Relaxed structures: Ni5Ge3

Hydrostatic pressure was applied to Ni5Ge3. The atoms and the lattice relaxed at each pressure.

Ni5Ge3 (C2/c), relaxed in r2SCAN (VASP):
{"group": "C2/c", "cell": {"a": 10.738, "b": 6.673, "c": 6.313, "beta": 121.02}, "sites": [["Ge", "4e", 0, 0.1037, 0.25], ["Ge", "8f", 0.1511, 0.4336, 0.0492], ["Ni", "4d", 0.25, 0.25, 0.5], ["Ni", "8f", 0.0729, 0.2565, 0.6455], ["Ni", "8f", 0.1738, 0.0864, 0.0855]]}

Ni5Ge3 (C2/c), relaxed in PW91 (SIESTA):
{"group": "C2/c", "cell": {"a": 10.891, "b": 6.78, "c": 6.409, "beta": 120.88}, "sites": [["Ge", "4e", 0, 0.1051, 0.25], ["Ge", "8f", 0.1493, 0.4348, 0.0481], ["Ni", "4d", 0.25, 0.25, 0.5], ["Ni", "8f", 0.0735, 0.2536, 0.6473], ["Ni", "8f", 0.1745, 0.087, 0.0856]]}

Ni5Ge3 (C2/c), at 5 GPa, relaxed in PBEsol (VASP):
{"group": "C2/c", "cell": {"a": 10.598, "b": 6.602, "c": 6.225, "beta": 120.83}, "sites": [["Ge", "4e", 0, 0.1075, 0.25], ["Ge", "8f", 0.1481, 0.4352, 0.0471], ["Ni", "4d", 0.25, 0.25, 0.5], ["Ni", "8f", 0.0752, 0.2529, 0.6503], ["Ni", "8f", 0.1733, 0.0865, 0.0854]]}

Ni5Ge3 (C2/c), at 5 GPa, relaxed in PW91 (SIESTA):
{"group": "C2/c", "cell": {"a": 10.794, "b": 6.712, "c": 6.331, "beta": 120.82}, "sites": [["Ge", "4e", 0, 0.1068, 0.25], ["Ge", "8f", 0.148, 0.435, 0.0476], ["Ni", "4d", 0.25, 0.25, 0.5], ["Ni", "8f", 0.0746, 0.252, 0.6488], ["Ni", "8f", 0.1741, 0.0867, 0.0858]]}

Ni5Ge3 (C2/c), at 10 GPa, relaxed in PBEsol (VASP):
{"group": "C2/c", "cell": {"a": 10.515, "b": 6.556, "c": 6.171, "beta": 120.76}, "sites": [["Ge", "4e", 0, 0.1086, 0.25], ["Ge", "8f", 0.1472, 0.4356, 0.0469], ["Ni", "4d", 0.25, 0.25, 0.5], ["Ni", "8f", 0.0759, 0.2519, 0.6516], ["Ni", "8f", 0.1733, 0.0865, 0.0852]]}

Ni5Ge3 (C2/c), at 10 GPa, relaxed in PW91 (SIESTA):
{"group": "C2/c", "cell": {"a": 10.673, "b": 6.665, "c": 6.271, "beta": 120.69}, "sites": [["Ge", "4e", 0, 0.1073, 0.25], ["Ge", "8f", 0.1467, 0.4358, 0.0481], ["Ni", "4d", 0.25, 0.25, 0.5], ["Ni", "8f", 0.0754, 0.251, 0.6506], ["Ni", "8f", 0.1742, 0.087, 0.085]]}

Ni5Ge3 (C2/c), at 15 GPa, relaxed in PBEsol (VASP):
{"group": "C2/c", "cell": {"a": 10.439, "b": 6.513, "c": 6.123, "beta": 120.7}, "sites": [["Ge", "4e", 0, 0.1095, 0.25], ["Ge", "8f", 0.1462, 0.436, 0.0467], ["Ni", "4d", 0.25, 0.25, 0.5], ["Ni", "8f", 0.0764, 0.2509, 0.6528], ["Ni", "8f", 0.1734, 0.0865, 0.0851]]}

Ni5Ge3 (C2/c), at 15 GPa, relaxed in PW91 (SIESTA):
{"group": "C2/c", "cell": {"a": 10.596, "b": 6.619, "c": 6.219, "beta": 120.62}, "sites": [["Ge", "4e", 0, 0.1079, 0.25], ["Ge", "8f", 0.1455, 0.4365, 0.0462], ["Ni", "4d", 0.25, 0.25, 0.5], ["Ni", "8f", 0.0756, 0.2501, 0.6514], ["Ni", "8f", 0.1747, 0.0871, 0.0849]]}

Ni5Ge3 (C2/c), at 20 GPa, relaxed in PBEsol (VASP):
{"group": "C2/c", "cell": {"a": 10.371, "b": 6.474, "c": 6.081, "beta": 120.64}, "sites": [["Ge", "4e", 0, 0.1104, 0.25], ["Ge", "8f", 0.1454, 0.4363, 0.0465], ["Ni", "4d", 0.25, 0.25, 0.5], ["Ni", "8f", 0.0769, 0.25, 0.6539], ["Ni", "8f", 0.1734, 0.0865, 0.085]]}

Ni5Ge3 (C2/c), at 20 GPa, relaxed in r2SCAN (VASP):
{"group": "C2/c", "cell": {"a": 10.402, "b": 6.49, "c": 6.099, "beta": 120.68}, "sites": [["Ge", "4e", 0, 0.108, 0.25], ["Ge", "8f", 0.1469, 0.4354, 0.0482], ["Ni", "4d", 0.25, 0.25, 0.5], ["Ni", "8f", 0.0757, 0.252, 0.6513], ["Ni", "8f", 0.1737, 0.0866, 0.0848]]}

Ni5Ge3 (C2/c), at 20 GPa, relaxed in PW91 (SIESTA):
{"group": "C2/c", "cell": {"a": 10.53, "b": 6.565, "c": 6.174, "beta": 120.63}, "sites": [["Ge", "4e", 0, 0.1097, 0.25], ["Ge", "8f", 0.1444, 0.4369, 0.0449], ["Ni", "4d", 0.25, 0.25, 0.5], ["Ni", "8f", 0.0762, 0.2483, 0.6525], ["Ni", "8f", 0.175, 0.0869, 0.0853]]}
